Computed properties of InGa3NAs3 (Cm)

This crystal was modelled from Ga4NAs3 (Cm; itself made from GaAs by substitution) by replacing 25% of the Ga by In in an ordered pattern.

We optimised the atoms and lattice with plane-wave r2SCAN, keeping the symmetry. For comparison we relaxed it with PBEsol and the machine-learned potential PET-OMAD-S.

Computing times, on virtual CPUs of a shared AMD EPYC server
Method | k-points | One run
r2SCAN | 11×11×6 | 2.9 min on 2 CPUs
PBEsol | 11×11×6 | 4 min on 1 CPU
HSE06 | 10×10×6 | 1.8 min on 16 CPUs
HISS | 10×10×6 | 1.6 min on 16 CPUs
PET-OMAD-S | n/a | under 1 s on 1 CPU
One run is the wall time to compute the 8-atom cell from scratch, at fixed geometry with those k-points, plus any analysis of its bands, orbitals and charges, which differs between methods.

The hardness isn't simulated, but is estimated as 0.151 times the shear modulus, by Teter's empirical rule. In tests on known covalent crystals, that was typically within 20% of the measured hardness, and at times 50% off. It leaves out the hardening of real samples by alloying, dopants and other defects.

Monoclinic, Cm (No. 8), with a = 13.032 Å, b = 3.871 Å, c = 6.717 Å, β = 100.5°
N 2a (0.7997, 0, 0.939)
In 2a (0.9695, 0, 0.991)
Ga 2a (0.5087, 0, 0.498), 2a (0.7591, 0, 0.212), 2a (0.2578, 0, 0.791)
As 2a (0.3179, 0, 0.439), 2a (0.0689, 0, 0.693), 2a (0.5685, 0, 0.187)

Formation energy (eV/atom): r2SCAN gives −0.229, PBEsol gives −0.118, PET-OMAD-S gives −0.128
Volume per atom (Å³): r2SCAN gives 20.82, PBEsol gives 20.67, PET-OMAD-S gives 20.72
Bulk modulus (GPa): PBEsol gives 74, PET-OMAD-S gives 72
Vickers hardness estimate (GPa): PBEsol gives 5.4, PET-OMAD-S gives 5.2

It has no band gap in r2SCAN. It has none in HSE06 either.

At 0 K, r2SCAN finds no imaginary vibration at the zone centre. Its r2SCAN energy of mixing from Ga4NAs3 and In4NAs3 in the Cm structure is +56 meV/atom.